Crystal record: Ru4Pt (I4/mmm)

This crystal was derived from Ru4Rh (I4/mmm; itself made from Ru by substitution) by replacing Rh by Pt.

PBE: plane-wave DFT (VASP), gave the structure
PET-OMat-S: machine-learned potential, relaxed for itself

Computing times, on virtual CPUs of a shared server
Method | k-points | One run
PBE (VASP) | 14×14×14 | 2.8 min on 1 CPU
r2SCAN+rVV10 (VASP) | 14×14×14 | 6.1 min on 2 CPUs
PET-OMat-S | n/a | under 1 s on 1 CPU
One run is the wall time to compute the 5-atom cell from scratch, at fixed geometry with those k-points, plus any analysis of its bands, orbitals and charges, which differs between methods.

The plasma energy is the unscreened one, from the bands' slopes on the Fermi surface, which was sampled on a fine grid of its own, and not on the k-mesh. It is not the plasmon's energy, which is shifted by transitions between bands. Among metals that have been measured, Drude fits to optical data mostly come within 10% of such values for simple and noble metals. They are up to about 40% lower for transition metals and their compounds, and lower still for strongly correlated ones. The mean over directions is a root mean square, and can be far from the value in any one direction: here the values in the basal plane and along c differ by a factor of up to 1.5. Spin-orbit coupling can matter with Pt: in tests on metals with 5d elements, it lowered the plasma energy by 5% typically and 17% at most. The product ρλ of resistivity and mean free path follows from the Fermi surface alone, which was sampled on a fine grid of its own, and not on the k-mesh. It assumes one mean free path λ for all electrons, and gives neither ρ nor λ by itself. The smaller it is, the less resistivity a thin film's or wire's surfaces add. As a guide to real films it is rough: among metals that have been measured, fits to resistivity against thickness match it for some, and are larger for most, at times tenfold. The mean over directions is a harmonic one, and can be far from the value in any one direction: here the values in the basal plane and along c differ by a factor of up to 2.6. Spin-orbit coupling can matter with Pt: in tests on W and Pt, it raised ρλ by 10 to 25%.

data_Ru4Pt
_symmetry_space_group_name_H-M 'I4/mmm'
_symmetry_Int_Tables_number 139
_cell_length_a 2.71
_cell_length_b 2.71
_cell_length_c 19.309
_cell_angle_alpha 90
_cell_angle_beta 90
_cell_angle_gamma 90
loop_
_atom_site_label
_atom_site_fract_x
_atom_site_fract_y
_atom_site_fract_z
Ru1 0 0 0.3945
Ru2 0 0 0.1976
Pt1 0 0 0

Formation energy (eV/atom): PBE gives 0.041, PET-OMat-S gives 0.048
Volume per atom (Å³): PBE gives 14.18, PET-OMat-S gives 14.20
Drude plasma energy (mean over directions), in eV: PBE gives 7.32
Resistivity times mean free path, ρλ (mean over directions), in 10⁻¹⁶ Ω m²: PBE gives 5.55

It has no band gap in PBE, and the states at the Fermi level are mainly Ru d.

At 0 K, PBE finds no imaginary vibration at the zone centre. In PBE it is unstable against its elements.